Relaxed structures: AuInSb

In AuInSb, every Sb atom was replaced by Sn or Bi. Each began in the structure of AuInSb, and the atoms and the lattice relaxed within its symmetry.

AuInSb (P4/nmm), relaxed in PBEsol (VASP):
{"group": "P4/nmm", "origin": 2, "cell": {"a": 4.704, "c": 6.651}, "sites": [["Au", "2c", 0.25, 0.25, 0.2416], ["In", "2a", 0.25, 0.75, 0], ["Sb", "2b", 0.25, 0.75, 0.5]]}

AuInSn (P4/nmm), relaxed in PBEsol (VASP):
{"group": "P4/nmm", "origin": 2, "cell": {"a": 4.657, "c": 6.644}, "sites": [["Au", "2c", 0.25, 0.25, 0.2468], ["In", "2a", 0.25, 0.75, 0], ["Sn", "2b", 0.25, 0.75, 0.5]]}

AuInBi (P4/nmm), relaxed in PBEsol (VASP):
{"group": "P4/nmm", "origin": 2, "cell": {"a": 4.775, "c": 6.793}, "sites": [["Au", "2c", 0.25, 0.25, 0.224], ["Bi", "2b", 0.25, 0.75, 0.5], ["In", "2a", 0.25, 0.75, 0]]}

AuInBi (P4/nmm), held on the lattice of AuInSb, relaxed in r2SCAN (VASP):
{"group": "P4/nmm", "origin": 2, "cell": {"a": 4.742, "c": 6.699}, "sites": [["Au", "2c", 0.25, 0.25, 0.2215], ["Bi", "2b", 0.25, 0.75, 0.5], ["In", "2a", 0.25, 0.75, 0]]}

AuInBi (P4/nmm), held on the lattice of AuInSb, relaxed in PBEsol (VASP):
{"group": "P4/nmm", "origin": 2, "cell": {"a": 4.704, "c": 6.651}, "sites": [["Au", "2c", 0.25, 0.25, 0.2244], ["Bi", "2b", 0.25, 0.75, 0.5], ["In", "2a", 0.25, 0.75, 0]]}
